Relaxed structures: Rh2Sn

Films of Rh2Sn with (010) faces were cut to different thicknesses. Each has the bulk's composition, and bare surfaces. The in-plane lattice was held at the bulk's, and all atoms relaxed.

Rh2Sn (Pnma), relaxed in PBEsol:
{"group": "Pnma", "cell": {"a": 5.516, "b": 4.198, "c": 8.025}, "sites": [["Rh", "4c", 0.05, 0.25, 0.2262], ["Rh", "4c", 0.1657, 0.25, 0.5695], ["Sn", "4c", 0.1869, 0.25, 0.8987]]}

The (010) surface of Rh2Sn (Pnma), 4.2 Å film, relaxed in PBEsol:
12
Lattice="8.0253 0 0 0 5.5169 0 0 0 15.1007" pbc="T T F"
Sn 3.351 1.567 6.209
Sn 0.661 4.325 6.209
Rh 0.439 1.601 6.561
Rh 3.574 4.36 6.561
Rh 5.908 2.682 6.839
Rh 6.13 5.441 6.839
Rh 1.895 0.076 8.262
Rh 2.117 2.834 8.262
Rh 4.452 1.157 8.539
Rh 7.586 3.916 8.539
Sn 7.364 1.191 8.892
Sn 4.674 3.95 8.892

The (010) surface of Rh2Sn (Pnma), 6.3 Å film, relaxed in PBEsol:
18
Lattice="8.0253 0 0 0 5.5169 0 0 0 17.2013" pbc="T T F"
Sn 3.299 1.748 6.367
Sn 0.714 4.507 6.367
Rh 0.621 1.798 6.624
Rh 5.856 2.509 6.614
Rh 3.392 4.557 6.624
Rh 6.182 5.267 6.614
Rh 1.826 0.187 8.601
Rh 4.478 0.963 8.601
Sn 7.179 1.067 8.601
Rh 2.187 2.946 8.601
Rh 7.56 3.721 8.601
Sn 4.859 3.825 8.601
Rh 0.621 1.798 10.578
Rh 5.856 2.509 10.588
Rh 3.392 4.557 10.578
Rh 6.182 5.267 10.588
Sn 3.299 1.748 10.835
Sn 0.714 4.507 10.835

The (010) surface of Rh2Sn (Pnma), 8.4 Å film, relaxed in PBEsol:
24
Lattice="8.0253 0 0 0 5.5169 0 0 0 19.302" pbc="T T F"
Sn 3.312 1.739 6.348
Sn 0.701 4.498 6.348
Rh 0.607 1.805 6.613
Rh 5.863 2.518 6.623
Rh 3.406 4.563 6.613
Rh 6.175 5.276 6.623
Rh 1.825 0.217 8.535
Rh 2.188 2.975 8.535
Rh 4.536 0.954 8.596
Sn 7.19 1.053 8.639
Rh 7.502 3.712 8.596
Sn 4.848 3.812 8.639
Sn 3.177 1.705 10.663
Rh 0.524 1.805 10.706
Sn 0.836 4.463 10.663
Rh 3.489 4.563 10.706
Rh 5.838 2.542 10.767
Rh 6.2 5.3 10.767
Rh 1.85 0.241 12.679
Rh 4.62 0.954 12.689
Rh 2.163 2.999 12.679
Rh 7.418 3.712 12.689
Sn 7.324 1.019 12.954
Sn 4.714 3.777 12.954
